Relaxed structures: Ba2La2NiTe2O12

One point defect at a time was put into Ba2La2NiTe2O12: O vacancy (next to 1 Te); Ba vacancy. The perfect cell has 38 atoms. Its lattice was held, and the atoms relaxed.

Ba2La2NiTe2O12 (R-3), spin-polarized, relaxed in r2SCAN:
{"group": "R-3", "cell": {"a": 5.697, "c": 27.682}, "sites": [["Ba", "6c", 0, 0, 0.1359], ["La", "6c", 0, 0, 0.2897], ["Ni", "3a", 0, 0, 0], ["O", "18f", 0.0031, 0.4646, 0.1155], ["O", "18f", 0.0265, 0.4544, 0.2961], ["Te", "6c", 0, 0, 0.4148]]}

Ba2La2NiTe2O12 (R-3), spin-polarized, relaxed in PBEsol:
{"group": "R-3", "cell": {"a": 5.677, "c": 27.396}, "sites": [["Ba", "6c", 0, 0, 0.1356], ["La", "6c", 0, 0, 0.2901], ["Ni", "3a", 0, 0, 0], ["O", "18f", 0.0007, 0.5399, 0.884], ["O", "18f", 0.0249, 0.4488, 0.2966], ["Te", "6c", 0, 0, 0.4152]]}

A neutral O vacancy (next to 1 Te) in Ba2La2NiTe2O12 (R-3), 38-atom cell, spin-polarized, relaxed in r2SCAN:
37
Lattice="2.8487 -4.9341 0 -5.6974 0 0 -2.8487 1.6447 -18.4547" pbc="T T T"
Ni -0.028 -3.27 -18.374
O -5.442 -1.382 -17.482
La -2.824 -1.619 -17.306
O -4.486 1.119 -17.267
O -7.27 0.58 -17.243
Te -5.698 -0.123 -16.005
O -1.382 -1.362 -15.281
O -4.136 -1.13 -15.258
Ba 0.031 -3.444 -14.802
Ba -2.823 -1.637 -12.93
O -7.168 0.64 -12.512
O -4.372 0.962 -12.525
O -5.481 -1.644 -12.421
Te -5.675 0.011 -11.523
La 0.018 -3.263 -10.464
O -3.153 -3.366 -10.353
O -1.139 -0.994 -10.287
O -4.195 -0.428 -10.297
Ni -2.836 -1.615 -9.243
O -1.465 -2.81 -8.251
O -4.555 -2.224 -8.251
O -2.5 0.152 -8.214
La -5.691 0.031 -8.031
Te 0.004 -3.258 -7.002
O -1.305 -4.247 -6.057
O 1.524 -3.872 -6.056
O -0.214 -1.621 -6.075
Ba -2.852 -1.6 -5.421
Ba -5.71 0.05 -3.71
O -1.54 -2.599 -3.157
O -4.416 -2.236 -3.175
O -2.671 0.066 -3.22
Te -0.014 -3.259 -2.246
O 1.477 -3.768 -1.064
La -2.861 -1.6 -1.121
O -1.156 -4.324 -1.021
O -0.328 -1.773 -0.978

A neutral O vacancy (next to 1 Te) in Ba2La2NiTe2O12 (R-3), 38-atom cell, spin-polarized, relaxed in PBEsol:
37
Lattice="2.8387 -4.9168 0 -5.6775 0 0 -2.8387 1.6389 -18.2643" pbc="T T T"
Ni -0.034 -3.261 -18.182
O -5.395 -1.394 -17.313
La -2.815 -1.611 -17.132
O -7.256 0.566 -17.071
O -4.462 1.131 -17.07
Te -5.675 -0.14 -15.821
O -1.392 -1.38 -15.105
O -4.107 -1.151 -15.075
Ba 0.033 -3.432 -14.667
Ba -2.812 -1.63 -12.783
O -7.16 0.64 -12.408
O -4.348 0.976 -12.424
O -5.45 -1.658 -12.311
Te -5.654 0.01 -11.423
La 0.019 -3.249 -10.352
O -3.168 -3.347 -10.235
O -1.129 -1.019 -10.171
O -4.159 -0.406 -10.181
Ni -2.826 -1.607 -9.148
O -1.478 -2.817 -8.187
O -4.548 -2.185 -8.186
O -2.463 0.149 -8.15
La -5.67 0.034 -7.964
Te 0.004 -3.243 -6.918
O -1.31 -4.251 -5.982
O 1.543 -3.852 -5.981
O -0.228 -1.593 -5.998
Ba -2.842 -1.591 -5.371
Ba -5.692 0.053 -3.661
O -4.393 -2.2 -3.151
O -2.644 0.05 -3.199
O -1.561 -2.59 -3.142
Te -0.018 -3.244 -2.232
La -2.855 -1.592 -1.1
O -1.149 -4.332 -0.995
O 1.486 -3.725 -1.029
O -0.367 -1.752 -0.95

A neutral Ba vacancy in Ba2La2NiTe2O12 (R-3), 38-atom cell, spin-polarized, relaxed in PBEsol (doubtful):
37
Lattice="2.8387 -4.9168 0 -5.6775 0 0 -2.8387 1.6389 -18.2643" pbc="T T T"
O -5.326 -1.526 -17.46
O -7.175 0.458 -17.46
O -4.532 1.067 -17.46
La -2.839 -1.639 -17.051
Te -5.677 0 -16.115
O -3.12 -3.285 -15.257
O -1.273 -1.06 -15.257
O -4.123 -0.572 -15.257
Ba 0 -3.278 -14.19
O -5.407 -1.658 -12.147
O -7.249 0.594 -12.147
O -4.377 1.063 -12.147
Te -5.677 0 -11.361
La 0 -3.278 -10.343
O -3.168 -3.404 -9.936
O -1.145 -1.042 -9.936
O -4.203 -0.471 -9.936
Ni -2.839 -1.639 -9.118
O -1.525 -2.758 -8.045
O -4.465 -2.217 -8.045
O -2.526 0.059 -8.045
La -5.677 0 -7.914
Te 0 -3.278 -6.84
O -1.331 -4.253 -5.912
O 1.51 -3.943 -5.912
O -0.179 -1.638 -5.912
Ba -2.839 -1.639 -5.472
Ba -5.677 0 -3.706
O -1.517 -2.621 -3.24
O -4.35 -2.292 -3.24
O -2.649 -0.003 -3.24
Te 0 -3.278 -2.314
La -2.839 -1.639 -1.255
O -1.195 -4.346 -1.102
O 1.523 -3.779 -1.102
O -0.328 -1.709 -1.102
Ni -5.677 0 -0.069
